Relaxed structures: Zn2SeS

In Zn2SeS, one Zn atom in 16 (next to 3 S and 1 Se) was replaced by Mg, Al or Fe. All runs used one cell of 32 atoms, in which the atoms and the lattice relaxed.

Mg substituting for Zn (next to 3 S and 1 Se) in Zn2SeS (P3m1), 1 in 16, relaxed in r2SCAN:
{"group": "P3m1", "cell": {"a": 7.835, "c": 12.849}, "sites": [["Mg", "1a", 0, 0, 0.5117], ["S", "1a", 0, 0, 0.8064], ["S", "1c", "2/3", "1/3", 0.5663], ["S", "3d", 0.1715, 0.3429, 0.5694], ["S", "3d", 0.5007, 0.0013, 0.8079], ["Se", "1a", 0, 0, 0.3129], ["Se", "1c", "2/3", "1/3", 0.0594], ["Se", "3d", 0.0005, 0.5003, 0.3181], ["Se", "3d", 0.1669, 0.3337, 0.0573], ["Zn", "1a", 0, 0, 0.9888], ["Zn", "1c", "2/3", "1/3", 0.2504], ["Zn", "1c", "2/3", "1/3", 0.7491], ["Zn", "3d", 0.001, 0.5005, 0.5102], ["Zn", "3d", 0.1672, 0.3345, 0.2479], ["Zn", "3d", 0.1679, 0.3358, 0.7514], ["Zn", "3d", 0.5005, 0.001, 0.9895]]}

Mg substituting for Zn (next to 3 S and 1 Se) in Zn2SeS (P3m1), 1 in 16, relaxed in PBEsol:
{"group": "P3m1", "cell": {"a": 7.789, "c": 12.776}, "sites": [["Mg", "1a", 0, 0, 0.5123], ["S", "1a", 0, 0, 0.806], ["S", "1c", "2/3", "1/3", 0.5662], ["S", "3d", 0.1722, 0.3443, 0.5697], ["S", "3d", 0.5008, 0.0015, 0.8077], ["Se", "1a", 0, 0, 0.3125], ["Se", "1c", "2/3", "1/3", 0.0595], ["Se", "3d", 0.0006, 0.5003, 0.3183], ["Se", "3d", 0.1669, 0.3337, 0.0572], ["Zn", "1a", 0, 0, 0.9885], ["Zn", "1c", "2/3", "1/3", 0.2504], ["Zn", "1c", "2/3", "1/3", 0.7491], ["Zn", "3d", 0.0007, 0.5004, 0.5103], ["Zn", "3d", 0.1673, 0.3347, 0.2478], ["Zn", "3d", 0.1679, 0.3359, 0.7517], ["Zn", "3d", 0.5006, 0.0012, 0.9892]]}

Al substituting for Zn (next to 3 S and 1 Se) in Zn2SeS (P3m1), 1 in 16, spin-polarized, relaxed in r2SCAN:
{"group": "P3m1", "cell": {"a": 7.85, "c": 12.82}, "sites": [["Al", "1a", 0, 0, 0.5133], ["S", "1a", 0, 0, 0.8079], ["S", "1c", "2/3", "1/3", 0.5675], ["S", "3d", 0.0009, 0.5005, 0.8056], ["S", "3d", 0.1631, 0.3263, 0.5655], ["Se", "1a", 0, 0, 0.3226], ["Se", "1c", "2/3", "1/3", 0.056], ["Se", "3d", 0.1667, 0.3333, 0.059], ["Se", "3d", 0.501, 0.002, 0.318], ["Zn", "1a", 0, 0, 0.9904], ["Zn", "1c", "2/3", "1/3", 0.2464], ["Zn", "1c", "2/3", "1/3", 0.7511], ["Zn", "3d", 0.0007, 0.5004, 0.9885], ["Zn", "3d", 0.166, 0.332, 0.752], ["Zn", "3d", 0.1684, 0.3368, 0.25], ["Zn", "3d", 0.5026, 0.0051, 0.5096]]}

Al substituting for Zn (next to 3 S and 1 Se) in Zn2SeS (P3m1), 1 in 16, spin-polarized, relaxed in PBEsol:
{"group": "P3m1", "cell": {"a": 7.804, "c": 12.741}, "sites": [["Al", "1a", 0, 0, 0.5145], ["S", "1a", 0, 0, 0.8071], ["S", "1c", "2/3", "1/3", 0.5675], ["S", "3d", 0.0007, 0.5003, 0.8056], ["S", "3d", 0.1649, 0.3297, 0.5658], ["Se", "1a", 0, 0, 0.3222], ["Se", "1c", "2/3", "1/3", 0.056], ["Se", "3d", 0.1666, 0.3333, 0.0588], ["Se", "3d", 0.501, 0.002, 0.3181], ["Zn", "1a", 0, 0, 0.9897], ["Zn", "1c", "2/3", "1/3", 0.2464], ["Zn", "1c", "2/3", "1/3", 0.7513], ["Zn", "3d", 0.0007, 0.5004, 0.9884], ["Zn", "3d", 0.1663, 0.3326, 0.7521], ["Zn", "3d", 0.1682, 0.3364, 0.2499], ["Zn", "3d", 0.5024, 0.0048, 0.5097]]}

Fe substituting for Zn (next to 3 S and 1 Se) in Zn2SeS (P3m1), 1 in 16, spin-polarized, relaxed in r2SCAN:
{"group": "P3m1", "cell": {"a": 7.808, "c": 12.823}, "sites": [["Fe", "1a", 0, 0, 0.512], ["S", "1a", 0, 0, 0.8068], ["S", "1c", "2/3", "1/3", 0.5667], ["S", "3d", 0.1666, 0.3332, 0.5671], ["S", "3d", 0.5001, 0.0003, 0.8071], ["Se", "1a", 0, 0, 0.3198], ["Se", "1c", "2/3", "1/3", 0.0587], ["Se", "3d", 0.0002, 0.5001, 0.3183], ["Se", "3d", 0.1666, 0.3332, 0.0584], ["Zn", "1a", 0, 0, 0.9887], ["Zn", "1c", "2/3", "1/3", 0.2497], ["Zn", "1c", "2/3", "1/3", 0.7494], ["Zn", "3d", 0.0005, 0.5002, 0.5103], ["Zn", "3d", 0.1665, 0.333, 0.2493], ["Zn", "3d", 0.167, 0.334, 0.7498], ["Zn", "3d", 0.5001, 0.0002, 0.9891]]}

Fe substituting for Zn (next to 3 S and 1 Se) in Zn2SeS (P3m1), 1 in 16, spin-polarized, relaxed in PBEsol:
{"group": "P3m1", "cell": {"a": 7.751, "c": 12.739}, "sites": [["Fe", "1a", 0, 0, 0.5127], ["S", "1a", 0, 0, 0.8066], ["S", "1c", "2/3", "1/3", 0.5668], ["S", "3d", 0, 0.5, 0.8066], ["S", "3d", 0.165, 0.3301, 0.5663], ["Se", "1a", 0, 0, 0.3228], ["Se", "1c", "2/3", "1/3", 0.0585], ["Se", "3d", 0.0001, 0.5001, 0.3186], ["Se", "3d", 0.1665, 0.333, 0.0587], ["Zn", "1a", 0, 0, 0.9883], ["Zn", "1c", "2/3", "1/3", 0.2495], ["Zn", "1c", "2/3", "1/3", 0.7495], ["Zn", "3d", 0.0001, 0.5, 0.9887], ["Zn", "3d", 0.0006, 0.5003, 0.5107], ["Zn", "3d", 0.1661, 0.3322, 0.2496], ["Zn", "3d", 0.1668, 0.3335, 0.7493]]}
